Crystal record: LiSmAg2P2 (P-3m1)

LiSmAg2P2 was modelled from LiSmCu2P2 (P-3m1) by replacing Cu by Ag.

Method
The geometry is from PBEsol (VASP, 520 eV cutoff) under symmetry constraints. Single-point runs followed with r2SCAN+SOC (VASP). Values from the machine-learned potential PET-OMat-S follow a separate relaxation.

Computing times, on virtual CPUs of a shared Intel Xeon server
Method | k-points | One run
PBEsol (VASP) | 11×11×6 | 1.8 min on 8 CPUs
r2SCAN+SOC (VASP) | 11×11×6 | 50 min on 16 CPUs
PET-OMat-S | n/a | under 1 s on 1 CPU
One run is the wall time to compute the 6-atom cell from scratch, at fixed geometry with those k-points, plus any analysis of its bands, orbitals and charges, which differs between methods.

The formation energy's elemental references include orthorhombic P. PBEsol: Without U the 4f levels lie too near the Fermi level. r2SCAN+SOC: Without U the 4f levels lie too near the Fermi level; the spins' axis needn't be the easy one; such a functional's orbital moments tend to be too small, by 30 to 50% in metallic Fe and Co and several times over in CoO; the orbital moments and any gap depend on which of an open shell's states the run finds, which needn't be the lowest. The spins were started parallel, and another order may lie lower.

Structure
data_LiSmAg2P2
_symmetry_space_group_name_H-M 'P-3m1'
_symmetry_Int_Tables_number 164
_cell_length_a 4.214
_cell_length_b 4.214
_cell_length_c 6.779
_cell_angle_alpha 90
_cell_angle_beta 90
_cell_angle_gamma 120
loop_
_atom_site_label
_atom_site_fract_x
_atom_site_fract_y
_atom_site_fract_z
Li1 0 0 0
P1 0.6667 0.3333 0.2557
Ag1 0.3333 0.6667 0.1594
Sm1 0 0 0.5

Properties
Property | Method and value
Formation energy (eV/atom) | PBEsol gives −0.669, PET-OMat-S gives −0.687
Spin moment per atom (μB) | PBEsol gives 0.88, r2SCAN+SOC gives 0.88
Volume per atom (Å³) | PBEsol gives 17.38, PET-OMat-S gives 18.12
Bulk modulus (GPa) | PET-OMat-S gives 78

It has no band gap in PBEsol, and the states at the Fermi level are mainly Sm f. OFR2 in the program VASP has no result, as it failed a test of convergence.

Stability
At 0 K, PET-OMat-S finds no imaginary vibration in a supercell of 48 atoms.